Sr2InFeSi2 (Pnma)

The starting structure is that of LiSr2InGe2 (Pnma), with Li replaced by Fe, and Ge replaced by Si.

Method
VASP relaxed the atoms and the lattice in PBE, with PBE PAW potentials (Si, Fe_pv, Sr_sv, In_d), a 520 eV cutoff, Gaussian smearing of 0.1 eV and 3×6×2 k-points along the computed cell's own vectors. The spins are collinear and spin–orbit coupling is left out, so no moment has an orbital part. An atom's moment is the part within a sphere round it, so the atoms' moments needn't add up to the cell's. In a test, such moments on V to Ni lay typically 0.2 to 0.4 μB from measured ordered moments. In a test, a search of spin orders like the one below ended with antiparallel spins for three in four known antiferromagnets, and with parallel ones for seven in eight ferromagnets.

Computing times, on virtual CPUs of a shared Intel Xeon server
Method | k-points | Work | Runs | Total CPU time
PBE (VASP) | 3×6×2 | 1 cell of 24 atoms, relaxed | 4 | 6 h
A total includes any relaxation, mostly from another method's geometry, and further runs for band edges, spin states, other properties or references, whose cells and meshes can differ.

The atoms moved far, or the cell changed much in shape, as it relaxed. So its bonds may not be those of the starting structure. The PBE formation energy is against the pure elements, each relaxed by the same method, and has no fitted corrections. In a test on known compounds, such values lay typically 0.05 eV per atom from measured enthalpies, and over 0.18 in one case of ten. It doesn't show whether the crystal is stable against other compounds.

Results
Net spin moment of the 24-atom cell: PBE gives 3.02 μB
Formation energy: PBE gives −0.241 eV/atom
Volume: PBE gives 24.27 Å³ per atom

In PBE the state given has parallel spins, and no gap or one of under 0.1 eV. Its spins started with sizes of 3 μB on Fe. The crystal was first relaxed from a start with parallel spins, and two other patterns of signs were then tried at that geometry. The first state is the one given. The nearest other had antiparallel spins that cancel, and lay 7 meV per atom of Fe above it. So small a difference leaves the true order open. The relaxation kept the symmetry of the atoms and their starting spins. Any distortions of under 0.02 Å were then averaged out.

Structure
The crystal is orthorhombic (Pnma). Its 24-atom cell in fractional coordinates:
a, b, c = 8.379, 4.183, 16.619 Å; α, β, γ = 90°, 90°, 90°
Si 0.6065 0.75 0.5578
Si 0.1791 0.75 0.1742
Si 0.8209 0.25 0.8258
Si 0.3209 0.25 0.6742
Si 0.8935 0.25 0.0578
Si 0.6791 0.75 0.3258
Si 0.3935 0.25 0.4422
Si 0.1065 0.75 0.9422
Fe 0.5007 0.25 0.5684
Fe 0.9993 0.75 0.0684
Fe 0.4993 0.75 0.4316
Fe 0.0007 0.25 0.9316
Sr 0.813 0.25 0.4439
Sr 0.313 0.25 0.0561
Sr 0.687 0.75 0.9439
Sr 0.0618 0.75 0.7582
Sr 0.5618 0.75 0.7418
Sr 0.187 0.75 0.5561
Sr 0.9382 0.25 0.2418
Sr 0.4382 0.25 0.2582
In 0.672 0.75 0.1398
In 0.328 0.25 0.8602
In 0.172 0.75 0.3602
In 0.828 0.25 0.6398

Spin moments in μB, in the same order of atoms:
PBE: −0.03 0.00 0.00 0.00 −0.03 0.00 −0.03 −0.03 0.77 0.77 0.77 0.77 0.00 0.00 0.00 0.00 0.00 0.00 0.00 0.00 0.00 0.00 0.00 0.00